Relaxed structures: VNbO4

In VNbO4, the spins of the V atoms were started parallel, alternating in sign from one plane of V to the next, or absent. The atoms, the lattice and the sizes of the moments relaxed in each state.

VNbO4 (I-4m2), spins ferromagnetic, relaxed in PBEsol:
{"group": "I-4m2", "cell": {"a": 3.857, "c": 9.634}, "sites": [["Nb", "2c", 0, 0.5, 0.25], ["O", "4e", 0, 0, 0.2093], ["O", "4f", 0, 0.5, 0.0418], ["V", "2a", 0, 0, 0]]}

VNbO4 (I-4m2), spins alternating (001) planes, relaxed in PBEsol:
{"group": "I-4m2", "cell": {"a": 3.858, "c": 9.618}, "sites": [["Nb", "2d", 0, 0.5, 0.75], ["O", "4e", 0, 0, 0.2097], ["O", "4f", 0, 0.5, 0.5413], ["V", "2a", 0, 0, 0]]}

VNbO4 (started in I-4m2), spins alternating (110) planes, relaxed in PBEsol:
{"group": "F222", "cell": {"a": 5.493, "b": 5.498, "c": 9.325}, "sites": [["Nb", "4d", 0.25, 0.25, 0.75], ["O", "8g", 0, 0, 0.214], ["O", "8h", 0.25, 0.25, 0.5344], ["V", "4a", 0, 0, 0]]}

VNbO4 (started in I-4m2), spins alternating (101) planes, relaxed in PBEsol:
{"group": "Cm", "cell": {"a": 10.114, "b": 3.86, "c": 3.918, "beta": 112.79}, "sites": [["Nb", "2a", 0.2468, 0, 0.7462], ["O", "2a", 0.0361, 0, 0.5362], ["O", "2a", 0.2143, 0, 0.2143], ["O", "2a", 0.2861, 0.5, 0.7866], ["O", "2a", 0.4667, 0, 0.967], ["V", "2a", 0.0001, 0, 0.9997]]}

VNbO4 (I-4m2), no spin, relaxed in PBEsol:
{"group": "I-4m2", "cell": {"a": 3.901, "c": 8.544}, "sites": [["Nb", "2c", 0, 0.5, 0.25], ["O", "4e", 0, 0, 0.2362], ["O", "4f", 0, 0.5, 0.0086], ["V", "2a", 0, 0, 0]]}
